Relaxed structures: Ta2ZnS4

Sheets with different numbers of (0001) layers were taken from layered Ta2ZnS4, stacked as in the bulk. Indices refer to the conventional cell of the ordered crystal (P-3m1). Each sheet stands free in vacuum, and its atoms and in-plane lattice relaxed.

Ta2ZnS4 (P-3m1), relaxed in PBE+D3(BJ) (GPAW):
{"group": "P-3m1", "cell": {"a": 3.361, "c": 12.051}, "sites": [["S", "2d", "1/3", "2/3", 0.1138], ["S", "2d", "1/3", "2/3", 0.3719], ["Ta", "2c", 0, 0, 0.2403], ["Zn", "1b", 0, 0, 0.5]]}

Ta2ZnS4 (P-3m1), relaxed in LDA (SIESTA):
{"group": "P-3m1", "cell": {"a": 3.334, "c": 11.969}, "sites": [["S", "2d", "1/3", "2/3", 0.112], ["S", "2d", "1/3", "2/3", 0.3692], ["Ta", "2c", 0, 0, 0.2385], ["Zn", "1b", 0, 0, 0.5]]}

A sheet of Ta2ZnS4 (P-3m1), 1 layer, relaxed in PBE+D3(BJ) (GPAW):
7
Lattice="3.3704 0 0 -1.6852 2.9188 0 0 0 22.3111" pbc="T T F"
S 1.685 0.973 6.526
Ta 0 0 8.065
S 1.685 0.973 9.635
Zn 0 0 11.156
S 0 1.946 12.676
Ta 0 0 14.246
S 0 1.946 15.785

A sheet of Ta2ZnS4 (P-3m1), 1 layer, relaxed in LDA (SIESTA):
7
Lattice="3.341 0 0 -1.6705 2.8934 0 0 0 22.3111" pbc="T T F"
S 1.67 0.964 6.546
Ta 0 0 8.068
S 1.67 0.964 9.616
Zn 0 0 11.156
S 0 1.929 12.696
Ta 0 0 14.243
S 0 1.929 15.765

A sheet of Ta2ZnS4 (P-3m1), 2 layers, relaxed in PBE+D3(BJ) (GPAW):
14
Lattice="3.3651 0 0 -1.6826 2.9143 0 0 0 34.3705" pbc="T T F"
S 1.683 0.971 6.517
Ta 0 0 8.056
S 1.683 0.971 9.634
Zn 0 0 11.155
S 0 1.943 12.699
Ta 0 0 14.28
S 0 1.943 15.805
S 1.683 0.971 18.566
Ta 0 0 20.091
S 1.683 0.971 21.671
Zn 0 0 23.215
S 0 1.943 24.736
Ta 0 0 26.314
S 0 1.943 27.853

A sheet of Ta2ZnS4 (P-3m1), 2 layers, relaxed in LDA (SIESTA):
14
Lattice="3.3368 0 0 -1.6684 2.8898 0 0 0 34.3705" pbc="T T F"
S 1.668 0.963 6.582
Ta 0 0 8.104
S 1.668 0.963 9.658
Zn 0 0 11.203
S 0 1.927 12.766
Ta 0 0 14.326
S 0 1.927 15.839
S 1.668 0.963 18.532
Ta 0 0 20.045
S 1.668 0.963 21.604
Zn 0 0 23.168
S 0 1.927 24.713
Ta 0 0 26.267
S 0 1.927 27.788
